Relaxed structures: TiCu2Al

In TiCu2Al, one Cu atom in 16 was replaced by Ni or Ag. All runs used one cell of 32 atoms, in which the atoms and the lattice relaxed.

Ni substituting for Cu in TiCu2Al (Fm-3m), 1 in 16, relaxed in r2SCAN:
{"group": "F-43m", "cell": {"a": 11.943}, "sites": [["Al", "16e", 0.1242, 0.1242, 0.8758], ["Al", "16e", 0.1253, 0.1253, 0.3747], ["Cu", "4b", 0, 0, 0.5], ["Cu", "4c", 0.25, 0.25, 0.25], ["Cu", "4d", 0.25, 0.25, 0.75], ["Cu", "24f", 0, 0, 0.2506], ["Cu", "24g", 0.0005, 0.25, 0.25], ["Ni", "4a", 0, 0, 0], ["Ti", "16e", 0.1234, 0.1234, 0.1234], ["Ti", "16e", 0.1251, 0.1251, 0.6251]]}

Ni substituting for Cu in TiCu2Al (Fm-3m), 1 in 16, relaxed in PBEsol:
{"group": "F-43m", "cell": {"a": 11.897}, "sites": [["Al", "16e", 0.1242, 0.1242, 0.8758], ["Al", "16e", 0.1253, 0.1253, 0.3747], ["Cu", "4b", 0, 0, 0.5], ["Cu", "4c", 0.25, 0.25, 0.25], ["Cu", "4d", 0.25, 0.25, 0.75], ["Cu", "24f", 0, 0, 0.2506], ["Cu", "24g", 0.0005, 0.25, 0.25], ["Ni", "4a", 0, 0, 0], ["Ti", "16e", 0.1234, 0.1234, 0.1234], ["Ti", "16e", 0.1251, 0.1251, 0.6251]]}

Ni substituting for Cu in TiCu2Al (Fm-3m), 1 in 16, relaxed in r2SCAN+rVV10:
{"group": "F-43m", "cell": {"a": 11.911}, "sites": [["Al", "16e", 0.1242, 0.1242, 0.8758], ["Al", "16e", 0.1253, 0.1253, 0.3747], ["Cu", "4b", 0, 0, 0.5], ["Cu", "4c", 0.25, 0.25, 0.25], ["Cu", "4d", 0.25, 0.25, 0.75], ["Cu", "24f", 0, 0, 0.2506], ["Cu", "24g", 0.0005, 0.25, 0.25], ["Ni", "4a", 0, 0, 0], ["Ti", "16e", 0.1234, 0.1234, 0.1234], ["Ti", "16e", 0.1251, 0.1251, 0.6251]]}

Ni substituting for Cu in TiCu2Al (Fm-3m), 1 in 16, relaxed in HISS:
{"group": "F-43m", "cell": {"a": 11.951}, "sites": [["Al", "16e", 0.1237, 0.1237, 0.8763], ["Al", "16e", 0.1254, 0.1254, 0.3746], ["Cu", "4b", 0, 0, 0.5], ["Cu", "4c", 0.25, 0.25, 0.25], ["Cu", "4d", 0.25, 0.25, 0.75], ["Cu", "24f", 0, 0, 0.2513], ["Cu", "24g", 0.0005, 0.25, 0.25], ["Ni", "4a", 0, 0, 0], ["Ti", "16e", 0.1229, 0.1229, 0.1229], ["Ti", "16e", 0.1253, 0.1253, 0.6253]]}

Ni substituting for Cu in TiCu2Al (Fm-3m), 1 in 16, relaxed in HSE06:
{"group": "F-43m", "cell": {"a": 11.988}, "sites": [["Al", "16e", 0.1238, 0.1238, 0.8762], ["Al", "16e", 0.1254, 0.1254, 0.3746], ["Cu", "4b", 0, 0, 0.5], ["Cu", "4c", 0.25, 0.25, 0.25], ["Cu", "4d", 0.25, 0.25, 0.75], ["Cu", "24f", 0, 0, 0.2511], ["Cu", "24g", 0.0006, 0.25, 0.25], ["Ni", "4a", 0, 0, 0], ["Ti", "16e", 0.1229, 0.1229, 0.1229], ["Ti", "16e", 0.1253, 0.1253, 0.6253]]}

Ag substituting for Cu in TiCu2Al (Fm-3m), 1 in 16, relaxed in r2SCAN:
{"group": "F-43m", "cell": {"a": 12.02}, "sites": [["Ag", "4a", 0, 0, 0], ["Al", "16e", 0.1244, 0.1244, 0.3756], ["Al", "16e", 0.1276, 0.1276, 0.8724], ["Cu", "4b", 0, 0, 0.5], ["Cu", "4c", 0.25, 0.25, 0.25], ["Cu", "4d", 0.25, 0.25, 0.75], ["Cu", "24f", 0, 0, 0.2489], ["Cu", "24g", 0.0018, 0.25, 0.75], ["Ti", "16e", 0.1239, 0.1239, 0.6239], ["Ti", "16e", 0.1293, 0.1293, 0.1293]]}

Ag substituting for Cu in TiCu2Al (Fm-3m), 1 in 16, relaxed in PBEsol:
{"group": "F-43m", "cell": {"a": 11.972}, "sites": [["Ag", "4a", 0, 0, 0], ["Al", "16e", 0.1244, 0.1244, 0.3756], ["Al", "16e", 0.1276, 0.1276, 0.8724], ["Cu", "4b", 0, 0, 0.5], ["Cu", "4c", 0.25, 0.25, 0.25], ["Cu", "4d", 0.25, 0.25, 0.75], ["Cu", "24f", 0, 0, 0.2488], ["Cu", "24g", 0.0018, 0.25, 0.75], ["Ti", "16e", 0.1239, 0.1239, 0.6239], ["Ti", "16e", 0.1292, 0.1292, 0.1292]]}

Ag substituting for Cu in TiCu2Al (Fm-3m), 1 in 16, relaxed in r2SCAN+rVV10:
{"group": "F-43m", "cell": {"a": 11.987}, "sites": [["Ag", "4a", 0, 0, 0], ["Al", "16e", 0.1244, 0.1244, 0.3756], ["Al", "16e", 0.1276, 0.1276, 0.8724], ["Cu", "4b", 0, 0, 0.5], ["Cu", "4c", 0.25, 0.25, 0.25], ["Cu", "4d", 0.25, 0.25, 0.75], ["Cu", "24f", 0, 0, 0.2489], ["Cu", "24g", 0.0018, 0.25, 0.75], ["Ti", "16e", 0.1239, 0.1239, 0.6239], ["Ti", "16e", 0.1293, 0.1293, 0.1293]]}

Ag substituting for Cu in TiCu2Al (Fm-3m), 1 in 16, relaxed in HISS:
{"group": "F-43m", "cell": {"a": 12.031}, "sites": [["Ag", "4a", 0, 0, 0], ["Al", "16e", 0.1244, 0.1244, 0.3756], ["Al", "16e", 0.1276, 0.1276, 0.8724], ["Cu", "4b", 0, 0, 0.5], ["Cu", "4c", 0.25, 0.25, 0.25], ["Cu", "4d", 0.25, 0.25, 0.75], ["Cu", "24f", 0, 0, 0.2488], ["Cu", "24g", 0.0018, 0.25, 0.75], ["Ti", "16e", 0.1238, 0.1238, 0.6238], ["Ti", "16e", 0.1295, 0.1295, 0.1295]]}

Ag substituting for Cu in TiCu2Al (Fm-3m), 1 in 16, relaxed in HSE06:
{"group": "F-43m", "cell": {"a": 12.067}, "sites": [["Ag", "4a", 0, 0, 0], ["Al", "16e", 0.1244, 0.1244, 0.3756], ["Al", "16e", 0.1276, 0.1276, 0.8724], ["Cu", "4b", 0, 0, 0.5], ["Cu", "4c", 0.25, 0.25, 0.25], ["Cu", "4d", 0.25, 0.25, 0.75], ["Cu", "24f", 0, 0, 0.2488], ["Cu", "24g", 0.0018, 0.25, 0.75], ["Ti", "16e", 0.1238, 0.1238, 0.6238], ["Ti", "16e", 0.1294, 0.1294, 0.1294]]}
